Relaxed structures: PdGe

A uniaxial stress strained PdGe along [100]. Positive strain is tensile. The atoms and the rest of the lattice relaxed, so that the only stress is the imposed one.

PdGe (Pnma), -1% uniaxial strain along [100], relaxed in PBE (GPAW):
{"group": "Pnma", "cell": {"a": 5.776, "b": 3.619, "c": 6.324}, "sites": [["Ge", "4c", 0.1848, 0.25, 0.42], ["Pd", "4c", 0.0036, 0.25, 0.8099]]}

PdGe (Pnma), -0.5% uniaxial strain along [100], relaxed in PBE (GPAW):
{"group": "Pnma", "cell": {"a": 5.805, "b": 3.604, "c": 6.325}, "sites": [["Ge", "4c", 0.1851, 0.25, 0.4207], ["Pd", "4c", 0.0035, 0.25, 0.8097]]}

PdGe (Pnma), +0.5% uniaxial strain along [100], relaxed in PBE (GPAW):
{"group": "Pnma", "cell": {"a": 5.863, "b": 3.567, "c": 6.333}, "sites": [["Ge", "4c", 0.1862, 0.25, 0.4224], ["Pd", "4c", 0.0034, 0.25, 0.8092]]}

PdGe (Pnma), +1% uniaxial strain along [100], relaxed in PBE (GPAW):
{"group": "Pnma", "cell": {"a": 5.893, "b": 3.551, "c": 6.335}, "sites": [["Ge", "4c", 0.1866, 0.25, 0.4231], ["Pd", "4c", 0.0034, 0.25, 0.809]]}

PdGe (Pnma), +1% uniaxial strain along [100], other dimensions held, relaxed in PBE (GPAW):
{"group": "Pnma", "cell": {"a": 5.893, "b": 3.586, "c": 6.329}, "sites": [["Ge", "4c", 0.1869, 0.25, 0.4217], ["Pd", "4c", 0.0029, 0.25, 0.8089]]}
